Crystal record: Ag2AuCl3 (P-3m1)

The starting structure is that of AgCl (Fm-3m), with 1/3 of the Ag replaced by Au in one ordered arrangement.

We optimised the atoms and lattice with plane-wave PBEsol in VASP, keeping the symmetry. We then ran r2SCAN (GPAW) on the result. For comparison we relaxed it with the machine-learned potential SevenNet-l3i5.

Computing times, on virtual CPUs of a shared server
Method | k-points | One run
PBEsol (VASP) | 10×10×4 | not given
r2SCAN (GPAW) | 10×10×4 | 2.7 min on 8 CPUs
SevenNet-l3i5 | n/a | under 1 s on 1 CPU
One run is the wall time to compute the 6-atom cell from scratch, at fixed geometry with those k-points, plus any analysis of its bands, orbitals and charges, which differs between methods.

A machine-learned potential finds that this structure, once disturbed, distorts and gains at least 143 meV per atom. The density of states is a broadened average over interpolated bands, and can be 20% or more from the value at the Fermi level itself. The orbitals' densities at the program's own Fermi level add up to more than the PBEsol density of states. Two such values in three are over 10% too low, and some by half.

Trigonal, P-3m1 (No. 164), with a = 3.911 Å, c = 9.138 Å
Cl 2d (1/3, 2/3, 0.166), 1b (0, 0, 1/2)
Ag 2d (2/3, 1/3, 0.332)
Au 1a (0, 0, 0)

Property | PBEsol | SevenNet-l3i5 | r2SCAN
Band gap (eV) | 0.00 | n/a | 0.50
Formation energy (eV/atom) | −0.196 | −0.229 | n/a
Volume per atom (Å³) | 20.17 | 22.03 | n/a
Density of states at E_F (states/eV per atom) | 0.04 | n/a | n/a

It has no band gap in PBEsol, and the states at the Fermi level are mainly Au d, Cl p and Ag d. Local-orbital PBE in the program SIESTA has no result, as it relaxes the parent to another structure.

At 0 K, SevenNet-l3i5 finds it unstable, with imaginary vibration at the zone centre (down to 98i cm⁻¹).